Crystal record: ScSnGeSbSeS4 (P3m1)

This crystal was built from ScGe2SbTe5 (P3m1; itself made from Ge2Sb2Te5 by substitution) by replacing Te by Se, then replacing 50% of the Ge by Sn in an ordered pattern, then replacing 80% of the Se by S in an ordered pattern.

Method
Structure relaxed by rVV10 in our DFT code. Also run on that structure: the hybrid HSE06 (VASP).

Computing times, on virtual CPUs of a shared Intel Xeon (Granite Rapids) server
Method | k-points | One run
rVV10 (our DFT code) | 7×7×2 | 62 s on 1 CPU
HSE06 (VASP) | 4×4×1 | not given
One run is the wall time to compute the 9-atom cell from scratch, at fixed geometry with those k-points, plus any analysis of its bands, orbitals and charges, which differs between methods.

The HSE06 k-mesh misses a band edge, which was reached by a step of 0.22 eV along the rVV10 bands. The formation energy's elemental references include the S8 molecule. In rVV10, the valence edge lies off the points of symmetry and was only roughly located, which at times puts the hole mass 10% or more off. The geometry comes from the rVV10 functional, which tends to make lattice constants too large, by up to about 3%.

Structure
The crystal is trigonal (P3m1). Its primitive cell in fractional coordinates:
a, b, c = 3.945, 3.945, 15.872 Å; α, β, γ = 90°, 90°, 120°
Sc 0 0 0.3172
Sn 0.3333 0.6667 0.8971
Ge 0.6667 0.3333 0.1104
Sb 0 0 0.6669
S 0 0 0.0173
S 0.6667 0.3333 0.7903
S 0.3333 0.6667 0.2183
S 0.3333 0.6667 0.5784
Se 0.6667 0.3333 0.4041

Stability
Its rVV10 energy of mixing from ScSnGeSbSe5 and ScSnGeSbS5 in the P3m1 structure is +26 meV/atom.

Properties
Property | Method and value
Band gap (eV) | rVV10 gives 0.65, HSE06 gives 1.10
Formation energy (eV/atom) | rVV10 gives −0.798
Volume per atom (Å³) | rVV10 gives 23.76
Harmonic-mean electron mass (m_e) | rVV10 gives 0.637
Harmonic-mean hole mass (m_e) | rVV10 gives 0.75

In rVV10 the gap is indirect; the valence edge is mainly S p and Se p.